Relaxed structures: PbRhF6

In PbRhF6, every Rh atom was replaced by Cr or Pt. Each began in the structure of PbRhF6, and the atoms and the lattice relaxed within its symmetry.

PbRhF6 (R-3m), spin-polarized, unstable to distortion according to a learned potential, relaxed in BEEF-vdW (VASP):
{"group": "R-3m", "cell": {"a": 7.495, "c": 7.188}, "sites": [["F", "18h", 0.0974, 0.5487, 0.3345], ["Pb", "3a", 0, 0, 0], ["Rh", "3b", 0, 0, 0.5]]}

PbCrF6 (R-3m), spin-polarized, unstable to distortion according to a learned potential, relaxed in BEEF-vdW (VASP):
{"group": "R-3m", "cell": {"a": 7.384, "c": 7.066}, "sites": [["Cr", "3b", 0, 0, 0.5], ["F", "18h", 0.1013, 0.5506, 0.3245], ["Pb", "3a", 0, 0, 0]]}

PbPtF6 (R-3m), unstable to distortion according to a learned potential, relaxed in r2SCAN (VASP):
{"group": "R-3m", "cell": {"a": 7.284, "c": 7.107}, "sites": [["F", "18h", 0.0954, 0.5477, 0.3418], ["Pb", "3a", 0, 0, 0], ["Pt", "3b", 0, 0, 0.5]]}

PbPtF6 (R-3m), unstable to distortion according to a learned potential, relaxed in BEEF-vdW (VASP):
{"group": "R-3m", "cell": {"a": 7.552, "c": 7.239}, "sites": [["F", "18h", 0.0996, 0.5498, 0.3402], ["Pb", "3a", 0, 0, 0], ["Pt", "3b", 0, 0, 0.5]]}

PbCrF6 (R-3m), held on the lattice of PbRhF6, spin-polarized, relaxed in r2SCAN (VASP):
{"group": "R-3m", "cell": {"a": 7.248, "c": 7.018}, "sites": [["Cr", "3b", 0, 0, 0.5], ["F", "18h", 0.0992, 0.5496, 0.324], ["Pb", "3a", 0, 0, 0]]}

PbCrF6 (R-3m), held on the lattice of PbRhF6, spin-polarized, relaxed in PBEsol (VASP):
{"group": "R-3m", "cell": {"a": 7.242, "c": 6.968}, "sites": [["Cr", "3b", 0, 0, 0.5], ["F", "18h", 0.1005, 0.5503, 0.3256], ["Pb", "3a", 0, 0, 0]]}

PbCrF6 (R-3m), held on the lattice of PbRhF6, spin-polarized, relaxed in BEEF-vdW (VASP):
{"group": "R-3m", "cell": {"a": 7.497, "c": 7.186}, "sites": [["Cr", "3b", 0, 0, 0.5], ["F", "18h", 0.1041, 0.552, 0.3226], ["Pb", "3a", 0, 0, 0]]}
